Rb3Bi3Te2SSe3 (Cm)

Rb3Bi3Te2SSe3 was modelled from KBiSSe (R3m) by replacing 66.7% of the S by Te in an ordered pattern, then replacing K by Rb.

Method
HSE06: hybrid DFT, gave the structure
r2SCAN: meta-GGA DFT, relaxed for itself
PET-OMat-S: machine-learned potential, relaxed for itself

Computing times, on virtual CPUs of a shared AMD EPYC server
Method | k-points | One run
HSE06 | 2×2×2 | 86 s on 1 CPU
r2SCAN | 4×4×3 | 2.3 min on 1 CPU
r2SCAN+rVV10 | 4×4×3 | 56 s on 4 CPUs
PET-OMat-S | n/a | under 1 s on 1 CPU
One run is the wall time to compute the 12-atom cell from scratch, at fixed geometry with those k-points, plus any analysis of its bands, orbitals and charges, which differs between methods. Semilocal runs correct the energies, forces and stresses of HSE06 for a coarse k-mesh, and a single run's time leaves them out.

Spin-orbit coupling is left out of the properties listed below, though the crystal holds Bi and Te. The formation energy's elemental references include the S8 molecule. The HSE06 k-mesh is coarse, which can put its gap about 0.05 eV off.

Structure
The crystal is monoclinic (Cm). Its primitive cell in extended XYZ format, in Å:
12
Lattice="-6.5613 -3.7881 -0.0292 -0.0112 7.5958 0.0146 -2.2135 -1.278 -8.1783" pbc="T T T"
Te -2.207 -1.232 -2.291
Te -4.365 2.506 -2.291
S -6.637 -1.298 -2.582
Rb -2.205 -1.136 -8.011
Rb -4.281 2.459 -8.011
Rb -6.713 -1.342 -7.974
Se -2.258 3.89 -5.649
Se -4.442 -0.03 -5.688
Se -6.528 3.708 -5.664
Bi -6.572 1.187 -4.124
Bi -2.079 1.334 -3.971
Bi -4.453 -2.484 -4.124

Stability
At 0 K, HSE06 finds no imaginary vibration at the zone centre.

Properties
Property | HSE06 | r2SCAN | PET-OMat-S
Band gap (eV) | 1.61 | 1.35 | n/a
Formation energy (eV/atom) | −0.756 | −0.833 | −0.703
Volume per atom (Å³) | 33.95 | 34.02 | 34.79
Bulk modulus (GPa) | n/a | n/a | 27
Harmonic-mean electron mass (m_e) | n/a | 0.200 | n/a
Shear modulus (GPa) | n/a | n/a | 15

In HSE06 the gap is indirect.